Relaxed structures: GaAlS2Se

In GaAlS2Se, one Al atom in 6 was replaced by Si, Cd or Pb. All runs used one cell of 30 atoms, in which the atoms and the lattice relaxed.

Si substituting for Al in GaAlS2Se (Cm), 1 in 6, relaxed in r2SCAN:
30
Lattice="-3.8668 -5.7068 -4.9551 -3.8668 5.7068 -4.9551 4.5985 0 -9.8887" pbc="T T T"
S -3.493 0 -18.636
Ga -0.929 -1.897 -15.557
Ga -0.929 1.897 -15.557
Al -3.9 0 -14.048
S 0.131 -1.894 -13.617
S 0.131 1.894 -13.617
Se -2.566 -3.82 -12.021
Se -2.635 0 -11.985
Se -2.566 3.82 -12.021
Ga -3.225 -1.938 -10.624
Ga 3.027 0 -10.629
Ga -3.225 1.938 -10.624
S 0.642 -3.809 -10.264
S 0.642 3.809 -10.264
S 0.735 0 -10.23
Si -6.031 0 -9.254
Al -0.007 -1.903 -9.106
Al -0.007 1.903 -9.106
S -2.148 -1.889 -8.694
S -2.148 1.889 -8.694
Se -4.875 -3.792 -7.064
Se -4.924 0 -7.107
Se -4.875 3.792 -7.064
Ga 0.631 0 -5.679
S -1.653 -3.666 -5.357
S -1.653 3.666 -5.357
S -1.667 0 -5.344
Al -2.323 -1.853 -4.156
Al -2.323 1.853 -4.156
S 1.689 0 -3.737

Si substituting for Al in GaAlS2Se (Cm), 1 in 6, relaxed in PBEsol:
30
Lattice="-3.8365 -5.668 -4.9015 -3.8365 5.668 -4.9015 4.5294 0 -9.7558" pbc="T T T"
S -3.519 0 -18.364
Ga -0.95 -1.883 -15.365
Ga -0.95 1.883 -15.365
Al -3.895 0 -13.877
S 0.071 -1.879 -13.398
S 0.071 1.879 -13.398
Se -2.504 -3.795 -11.885
Se -2.564 0 -11.854
Se -2.504 3.795 -11.885
Ga -3.206 -1.921 -10.495
Ga 2.971 0 -10.485
Ga -3.206 1.921 -10.495
S 0.586 -3.783 -10.185
S 0.675 0 -10.151
S 0.586 3.783 -10.185
Si -5.995 0 -9.158
Al -0.033 -1.892 -8.984
Al -0.033 1.892 -8.984
S -2.173 -1.879 -8.536
S -2.173 1.879 -8.536
Se -4.836 0 -7.052
Se -4.774 -3.765 -6.997
Se -4.774 3.765 -6.997
Ga 0.607 0 -5.602
S -1.671 -3.654 -5.333
S -1.693 0 -5.331
S -1.671 3.654 -5.333
Al -2.314 -1.841 -4.098
Al -2.314 1.841 -4.098
S 1.633 0 -3.638

Si substituting for Al in GaAlS2Se (Cm), 1 in 6, relaxed in HSE06:
30
Lattice="-3.8708 -5.7166 -4.9852 -3.8708 5.7166 -4.9852 4.6234 0 -9.9644" pbc="T T T"
S -3.475 0 -18.779
Ga -0.915 -1.902 -15.678
Ga -0.915 1.902 -15.678
S -3.208 -1.901 -15.302
S -3.208 1.901 -15.302
Al -3.889 0 -14.139
S 0.156 -1.895 -13.741
S 0.156 1.895 -13.741
Se -2.572 -3.823 -12.098
Se -2.639 0 -12.064
Se -2.572 3.823 -12.098
Ga -3.219 -1.939 -10.695
Ga 3.048 0 -10.712
Ga -3.219 1.939 -10.695
S 0.76 0 -10.277
Si -6.037 0 -9.305
Al 0.009 -1.907 -9.165
Al 0.009 1.907 -9.165
S -2.133 -1.892 -8.768
S -2.133 1.892 -8.768
Se -4.949 0 -7.157
Se -4.896 -3.801 -7.11
Se -4.896 3.801 -7.11
Ga 0.639 0 -5.724
S -1.643 -3.683 -5.36
S -1.657 0 -5.368
S -1.643 3.683 -5.36
Al -2.322 -1.853 -4.187
Al -2.322 1.853 -4.187
S 1.706 0 -3.785

Cd substituting for Al in GaAlS2Se (Cm), 1 in 6, spin-polarized, relaxed in r2SCAN:
30
Lattice="-3.9247 -5.6269 -5.0072 -3.9247 5.6269 -5.0072 4.6906 0 -10.0107" pbc="T T T"
Ga -0.879 -1.885 -15.665
Ga -0.879 1.885 -15.665
S -3.192 -1.877 -15.363
S -3.192 1.877 -15.363
Al -3.926 0 -14.21
S 0.261 -2.158 -13.759
S 0.261 2.158 -13.759
Se -2.633 0 -12.168
Ga -3.247 -1.913 -10.779
Ga 2.88 0 -10.802
Ga -3.247 1.913 -10.779
S 0.59 0 -10.458
Al -0.03 -1.869 -9.224
Cd -6.222 0 -9.201
Al -0.03 1.869 -9.224
S -2.178 -1.891 -8.84
S 3.865 0 -8.788
S -2.178 1.891 -8.84
Se 1.312 -1.842 -7.193
Se 1.312 1.842 -7.193
Se -4.971 -3.75 -7.116
Se -4.971 3.75 -7.116
Se -4.846 0 -6.93
Ga 0.675 0 -5.748
S -1.587 -3.603 -5.532
S -1.587 3.603 -5.532
S -1.638 0 -5.336
Al -2.27 -1.908 -4.221
Al -2.27 1.908 -4.221
S 1.769 0 -3.825

Cd substituting for Al in GaAlS2Se (Cm), 1 in 6, spin-polarized, relaxed in PBEsol:
30
Lattice="-3.8874 -5.5693 -4.9512 -3.8874 5.5693 -4.9512 4.6244 0 -9.8819" pbc="T T T"
Ga -0.87 -1.854 -15.487
Ga -0.87 1.854 -15.487
S -3.194 -1.857 -15.238
S -3.194 1.857 -15.238
Al -3.885 0 -14.04
S 0.209 -2.039 -13.539
S 0.209 2.039 -13.539
Se -2.525 -3.733 -12.059
Se -2.525 3.733 -12.059
Se -2.556 0 -12.018
Ga -3.254 -1.892 -10.644
Ga 2.85 0 -10.627
Ga -3.254 1.892 -10.644
S 0.539 0 -10.381
Al -0.03 -1.85 -9.108
Cd -6.24 0 -9.074
Al -0.03 1.85 -9.108
S -2.191 -1.88 -8.684
S -2.191 1.88 -8.684
S 3.755 0 -8.609
Se -4.859 -3.718 -7.043
Se -4.859 3.718 -7.043
Se -4.74 0 -6.913
Ga 0.664 0 -5.684
S -1.628 -3.582 -5.506
S -1.628 3.582 -5.506
S -1.638 0 -5.339
Al -2.257 -1.88 -4.162
Al -2.257 1.88 -4.162
S 1.727 0 -3.729

Cd substituting for Al in GaAlS2Se (Cm), 1 in 6, spin-polarized, relaxed in HSE06:
30
Lattice="-3.9276 -5.6346 -5.0466 -3.9276 5.6346 -5.0466 4.7166 0 -10.1072" pbc="T T T"
Ga -0.864 -1.894 -15.799
Ga -0.864 1.894 -15.799
S -3.174 -1.88 -15.469
S -3.174 1.88 -15.469
Al -3.918 0 -14.325
S 0.289 -2.218 -13.907
S 0.289 2.218 -13.907
Se -2.637 0 -12.272
Ga -3.233 -1.919 -10.879
Ga 2.889 0 -10.93
Ga -3.233 1.919 -10.879
S 0.61 0 -10.529
Al -0.015 -1.873 -9.3
Cd -6.186 0 -9.271
Al -0.015 1.873 -9.3
S -2.163 -1.895 -8.938
S 3.909 0 -8.914
S -2.163 1.895 -8.938
Se 1.31 -1.839 -7.258
Se 1.31 1.839 -7.258
Se -4.997 -3.751 -7.175
Se -4.997 3.751 -7.175
Se -4.866 0 -6.963
Ga 0.676 0 -5.804
S -1.57 -3.607 -5.56
S -1.57 3.607 -5.56
S -1.639 0 -5.356
Al -2.273 -1.916 -4.255
Al -2.273 1.916 -4.255
S 1.781 0 -3.885

Pb substituting for Al in GaAlS2Se (Cm), 1 in 6, spin-polarized, relaxed in r2SCAN:
30
Lattice="-3.939 -5.6963 -5.0111 -3.939 5.6963 -5.0111 4.7232 0 -10.0306" pbc="T T T"
Ga -0.828 -1.926 -15.64
Ga -0.828 1.926 -15.64
S -3.153 -1.901 -15.368
S -3.153 1.901 -15.368
Al -3.896 0 -14.244
S -6.052 0 -13.889
S 0.335 -1.997 -13.753
S 0.335 1.997 -13.753
Se -2.607 -3.822 -12.235
Se -2.665 0 -12.164
Se -2.607 3.822 -12.235
Ga -3.237 -1.953 -10.807
Ga 2.824 0 -10.825
Ga -3.237 1.953 -10.807
S 0.535 0 -10.495
Al -0.018 -1.894 -9.258
Al -0.018 1.894 -9.258
Pb -6.446 0 -9.213
S -2.17 -1.932 -8.868
S -2.17 1.932 -8.868
S 3.632 0 -8.775
Se -4.994 -3.809 -7.092
Se -4.994 3.809 -7.092
Se -4.845 0 -6.9
Ga 0.733 0 -5.789
S -1.576 -3.542 -5.589
S -1.576 3.542 -5.589
S -1.567 0 -5.352
Al -2.25 -1.867 -4.213
Al -2.25 1.867 -4.213

Pb substituting for Al in GaAlS2Se (Cm), 1 in 6, spin-polarized, relaxed in PBEsol (doubtful):
30
Lattice="-3.9121 -5.6532 -4.9421 -3.9121 5.6532 -4.9421 4.6501 0 -9.8604" pbc="T T T"
Ga -0.857 -1.908 -15.401
Ga -0.857 1.908 -15.401
S -3.183 -1.886 -15.185
S -3.183 1.886 -15.185
Al -3.901 0 -14.021
S -6.056 0 -13.624
S 0.277 -1.993 -13.492
S 0.277 1.993 -13.492
Se -2.539 -3.793 -12.059
Se -2.539 3.793 -12.059
Se -2.595 0 -11.99
Ga -3.223 -1.934 -10.633
Ga 2.75 0 -10.629
Ga -3.223 1.934 -10.633
S 0.457 0 -10.385
Al -0.047 -1.879 -9.102
Pb -6.447 0 -9.092
Al -0.047 1.879 -9.102
S -2.197 -1.924 -8.668
S -2.197 1.924 -8.668
S 3.506 0 -8.554
Se -4.903 -3.791 -6.998
Se -4.903 3.791 -6.998
Se -4.769 0 -6.842
Ga 0.716 0 -5.687
S -1.587 -3.528 -5.554
S -1.587 3.528 -5.554
S -1.591 0 -5.343
Al -2.238 -1.855 -4.155
Al -2.238 1.855 -4.155

Pb substituting for Al in GaAlS2Se (Cm), 1 in 6, spin-polarized, relaxed in HSE06:
30
Lattice="-3.945 -5.7046 -5.0471 -3.945 5.7046 -5.0471 4.749 0 -10.1171" pbc="T T T"
Ga -0.813 -1.929 -15.772
Ga -0.813 1.929 -15.772
S -3.135 -1.904 -15.462
S -3.135 1.904 -15.462
Al -3.886 0 -14.349
S -6.044 0 -14.018
S 0.361 -2 -13.89
S 0.361 2 -13.89
Se -2.676 0 -12.253
Ga -3.231 -1.959 -10.894
Ga 2.837 0 -10.925
Ga -3.231 1.959 -10.894
S 0.552 0 -10.56
Al -0.003 -1.898 -9.328
Pb -6.461 0 -9.279
Al -0.003 1.898 -9.328
S -2.155 -1.941 -8.957
S -2.155 1.941 -8.957
S 3.658 0 -8.874
Se 1.33 -1.875 -7.283
Se 1.33 1.875 -7.283
Se -5.022 -3.815 -7.143
Se -5.022 3.815 -7.143
Se -4.881 0 -6.961
Ga 0.742 0 -5.843
S -1.566 -3.554 -5.599
S -1.566 3.554 -5.599
S -1.557 0 -5.375
Al -2.249 -1.868 -4.244
Al -2.249 1.868 -4.244
